Relaxed structures from a DFT study of SiGe (F-43m) with Al on 3.7% of the Si sites (8.7×10²⁰ cm⁻³); ordered alloy, periodic array of neutral dopants, at the undoped r2SCAN lattice

They can include metastable forms, forms that only their symmetry keeps from distorting, and reference structures, such as a clean host or a free molecule. Many lattices were held, and may come from another functional.

A doped cell (AlGe27Si26), relaxed in r2SCAN on the undoped crystal's lattice:
{"group": "F-43m", "cell": {"a": 16.64}, "sites": [["Al", "4c", 0.25, 0.25, 0.25], ["Ge", "4a", 0, 0, 0], ["Ge", "16e", 0.1656, 0.1656, 0.3344], ["Ge", "16e", 0.1667, 0.1667, 0.6667], ["Ge", "24f", 0, 0, 0.333], ["Ge", "48h", 0.0004, 0.1667, 0.1667], ["Si", "16e", 0.0833, 0.0833, 0.5833], ["Si", "16e", 0.0834, 0.0834, 0.9166], ["Si", "24g", 0.0831, 0.25, 0.75], ["Si", "48h", 0.0833, 0.0833, 0.2509]]}
